Trigonal Mg3Cd3TeS5 from first principles

This crystal was modelled from MgCdSe2 (P3m1; itself made from CdSe by substitution) by replacing Se by S, then replacing 16.7% of the S by Te in an ordered pattern.

How was it computed?
We optimised the atoms and lattice with plane-wave PBE in VASP, keeping the symmetry. We then ran the hybrid HSE06@PBE (GPAW) on the result. For comparison we relaxed it with the machine-learned potential PET-MAD-S 1.6+D3(BJ).

Computing times, on virtual CPUs of a shared server
Method | k-points | One run
PBE (VASP) | 4×4×4 | not given
HSE06@PBE (GPAW) | 2×2×2 | 79 s on 2 CPUs
PET-MAD-S 1.6+D3(BJ) | n/a | under 1 s on 1 CPU
One run is the wall time to compute the 12-atom cell from scratch, at fixed geometry with those k-points, plus any analysis of its bands, orbitals and charges, which differs between methods.

Spin-orbit coupling is left out of the properties listed below, though the crystal holds Te. The formation energy's elemental references include the S8 molecule.

Where are the atoms?
The crystal is trigonal (P31m). Its primitive cell in extended XYZ format, in Å:
12
Lattice="0 0 6.8188 0 7.273 0 -6.2986 -3.6365 0" pbc="T T T"
Mg 0 0 3.077
Mg -4.199 0 3.422
Mg -2.1 3.636 3.422
Te 0 0 5.897
S -4.199 0 5.902
S -2.1 3.636 5.902
S -4.147 -2.394 2.652
S -2.151 1.242 2.652
S 0 4.789 2.652
Cd -4.037 -2.331 0.084
Cd -2.261 1.306 0.084
Cd 0 4.662 0.084

What is known of its stability?
At 0 K, PET-MAD-S 1.6+D3(BJ) finds no imaginary vibration in a supercell of 24 atoms. Its PBE energy of mixing from MgCdS2 and MgCdTe2 in the P3m1 structure is +10 meV/atom.

What does the calculation predict?
Property | Method and value
Band gap (eV) | PBE gives 1.65, HSE06@PBE gives 2.49
Formation energy (eV/atom) | PBE gives −0.954, PET-MAD-S 1.6+D3(BJ) gives −1.199
Volume per atom (Å³) | PBE gives 26.03, PET-MAD-S 1.6+D3(BJ) gives 25.04
Bulk modulus (GPa) | PET-MAD-S 1.6+D3(BJ) gives 56

In PBE the gap is direct in this ordered cell; the valence edge is mainly S p and Te p; the conduction edge is mainly S s and Cd s.